Relaxed structures: Ti3Fe2Pd

The outermost plane of Fe on both faces of a (110) film of Ti3Fe2Pd was replaced by Mn, Co or Ru. The film has 24 atoms in its cell. They relaxed, at the in-plane lattice that an earlier step gave it.

A (110) film of Ti3Fe2Pd, about 8 Å thick (on the ordered crystal's own axes), relaxed in PBEsol:
24
Lattice="9.7336 0 0 0 4.0576 0 0 0 19.0864" pbc="T T F"
Ti 0 2.029 6.373
Ti 2.903 2.029 6.451
Ti 6.83 2.029 6.451
Pd 4.867 0 6.641
Fe 1.557 0 6.658
Fe 8.177 0 6.658
Ti 0 0 8.493
Ti 2.963 0 8.501
Ti 6.77 0 8.501
Fe 1.492 2.029 8.502
Pd 4.867 2.029 8.537
Fe 8.242 2.029 8.502
Pd 4.867 0 10.549
Fe 1.492 0 10.585
Fe 8.242 0 10.585
Ti 0 2.029 10.593
Ti 2.963 2.029 10.585
Ti 6.77 2.029 10.585
Fe 1.557 2.029 12.428
Pd 4.867 2.029 12.445
Fe 8.177 2.029 12.428
Ti 2.903 0 12.635
Ti 6.83 0 12.635
Ti 0 0 12.713

A (110) film of Ti3Fe2Pd, about 8 Å thick (on the ordered crystal's own axes), relaxed in r2SCAN:
24
Lattice="9.7336 0 0 0 4.0576 0 0 0 19.0864" pbc="T T F"
Ti 0 2.029 6.323
Ti 2.906 2.029 6.374
Ti 6.827 2.029 6.374
Fe 1.562 0 6.628
Pd 4.867 0 6.575
Fe 8.172 0 6.628
Ti 0 0 8.479
Ti 2.967 0 8.48
Ti 6.767 0 8.48
Fe 1.503 2.029 8.494
Pd 4.867 2.029 8.518
Fe 8.231 2.029 8.494
Fe 1.503 0 10.593
Pd 4.867 0 10.569
Fe 8.231 0 10.593
Ti 0 2.029 10.607
Ti 2.967 2.029 10.606
Ti 6.767 2.029 10.606
Fe 1.562 2.029 12.459
Pd 4.867 2.029 12.512
Fe 8.172 2.029 12.459
Ti 2.906 0 12.712
Ti 6.827 0 12.712
Ti 0 0 12.764

A (110) film of Ti3Fe2Pd, about 8 Å thick (on the ordered crystal's own axes), with Mn for the outermost Fe, relaxed in PBEsol:
24
Lattice="9.7336 0 0 0 4.0576 0 0 0 19.3364" pbc="T T F"
Ti 0 2.029 6.547
Ti 2.945 2.029 6.576
Ti 6.789 2.029 6.576
Mn 1.551 0 6.728
Pd 4.867 0 6.736
Mn 8.183 0 6.728
Ti 0 0 8.621
Ti 2.967 0 8.617
Ti 6.766 0 8.617
Fe 1.513 2.029 8.638
Fe 8.22 2.029 8.638
Pd 4.867 2.029 8.668
Fe 1.513 0 10.698
Pd 4.867 0 10.669
Fe 8.22 0 10.698
Ti 0 2.029 10.716
Ti 2.967 2.029 10.719
Ti 6.766 2.029 10.719
Mn 1.551 2.029 12.609
Pd 4.867 2.029 12.601
Mn 8.183 2.029 12.609
Ti 0 0 12.789
Ti 2.945 0 12.76
Ti 6.789 0 12.76

A (110) film of Ti3Fe2Pd, about 8 Å thick (on the ordered crystal's own axes), with Mn for the outermost Fe, relaxed in r2SCAN:
24
Lattice="9.7336 0 0 0 4.0576 0 0 0 19.3364" pbc="T T F"
Ti 0 2.029 6.495
Ti 2.963 2.029 6.501
Ti 6.771 2.029 6.501
Mn 1.556 0 6.686
Pd 4.867 0 6.668
Mn 8.178 0 6.686
Ti 0 0 8.603
Ti 2.968 0 8.594
Ti 6.766 0 8.594
Fe 1.528 2.029 8.627
Pd 4.867 2.029 8.647
Fe 8.206 2.029 8.627
Fe 1.528 0 10.709
Pd 4.867 0 10.689
Fe 8.206 0 10.709
Ti 0 2.029 10.734
Ti 2.968 2.029 10.742
Ti 6.766 2.029 10.742
Mn 1.556 2.029 12.65
Mn 8.178 2.029 12.65
Pd 4.867 2.029 12.668
Ti 0 0 12.841
Ti 2.963 0 12.835
Ti 6.771 0 12.835

A (110) film of Ti3Fe2Pd, about 8 Å thick (on the ordered crystal's own axes), with Co for the outermost Fe, relaxed in PBEsol:
24
Lattice="9.7336 0 0 0 4.0576 0 0 0 19.3364" pbc="T T F"
Ti 0 2.029 6.477
Ti 2.899 2.029 6.577
Ti 6.835 2.029 6.577
Co 1.524 0 6.786
Pd 4.867 0 6.796
Co 8.21 0 6.786
Ti 0 0 8.628
Ti 2.99 0 8.643
Ti 6.744 0 8.643
Fe 1.495 2.029 8.601
Fe 8.238 2.029 8.601
Pd 4.867 2.029 8.678
Fe 1.495 0 10.735
Pd 4.867 0 10.658
Fe 8.238 0 10.735
Ti 0 2.029 10.708
Ti 2.99 2.029 10.693
Ti 6.744 2.029 10.693
Pd 4.867 2.029 12.54
Co 1.524 2.029 12.551
Co 8.21 2.029 12.551
Ti 2.899 0 12.759
Ti 6.835 0 12.759
Ti 0 0 12.86

A (110) film of Ti3Fe2Pd, about 8 Å thick (on the ordered crystal's own axes), with Co for the outermost Fe, relaxed in r2SCAN:
24
Lattice="9.7336 0 0 0 4.0576 0 0 0 19.3364" pbc="T T F"
Ti 0 2.029 6.415
Ti 2.899 2.029 6.509
Ti 6.834 2.029 6.509
Pd 4.867 0 6.742
Co 1.532 0 6.768
Co 8.202 0 6.768
Ti 0 0 8.613
Ti 2.993 0 8.622
Ti 6.741 0 8.622
Fe 1.502 2.029 8.598
Fe 8.232 2.029 8.598
Pd 4.867 2.029 8.663
Fe 1.502 0 10.738
Pd 4.867 0 10.673
Fe 8.232 0 10.738
Ti 0 2.029 10.724
Ti 2.993 2.029 10.714
Ti 6.741 2.029 10.714
Co 1.532 2.029 12.569
Pd 4.867 2.029 12.594
Co 8.202 2.029 12.569
Ti 2.899 0 12.828
Ti 6.834 0 12.828
Ti 0 0 12.921

A (110) film of Ti3Fe2Pd, about 8 Å thick (on the ordered crystal's own axes), with Ru for the outermost Fe, relaxed in PBEsol:
24
Lattice="9.7336 0 0 0 4.0576 0 0 0 19.3364" pbc="T T F"
Ti 0 2.029 6.453
Ti 3.037 2.029 6.512
Ti 6.697 2.029 6.512
Ru 1.589 0 6.626
Ru 8.145 0 6.626
Pd 4.867 0 6.743
Ti 0 0 8.634
Fe 1.496 2.029 8.624
Fe 8.238 2.029 8.624
Ti 2.989 0 8.656
Ti 6.745 0 8.656
Pd 4.867 2.029 8.679
Fe 1.496 0 10.713
Pd 4.867 0 10.657
Fe 8.238 0 10.713
Ti 0 2.029 10.702
Ti 2.989 2.029 10.68
Ti 6.745 2.029 10.68
Pd 4.867 2.029 12.594
Ru 1.589 2.029 12.71
Ru 8.145 2.029 12.71
Ti 3.037 0 12.825
Ti 6.697 0 12.825
Ti 0 0 12.883

A (110) film of Ti3Fe2Pd, about 8 Å thick (on the ordered crystal's own axes), with Ru for the outermost Fe, relaxed in r2SCAN:
24
Lattice="9.7336 0 0 0 4.0576 0 0 0 19.3364" pbc="T T F"
Ti 0 2.029 6.387
Ti 3.055 2.029 6.431
Ti 6.679 2.029 6.431
Ru 1.594 0 6.61
Ru 8.139 0 6.61
Pd 4.867 0 6.681
Ti 0 0 8.618
Ti 2.998 0 8.636
Ti 6.736 0 8.636
Fe 1.505 2.029 8.62
Fe 8.229 2.029 8.62
Pd 4.867 2.029 8.659
Fe 1.505 0 10.716
Pd 4.867 0 10.677
Fe 8.229 0 10.716
Ti 0 2.029 10.718
Ti 2.998 2.029 10.7
Ti 6.736 2.029 10.7
Ru 1.594 2.029 12.727
Pd 4.867 2.029 12.656
Ru 8.139 2.029 12.727
Ti 0 0 12.949
Ti 3.055 0 12.906
Ti 6.679 0 12.906
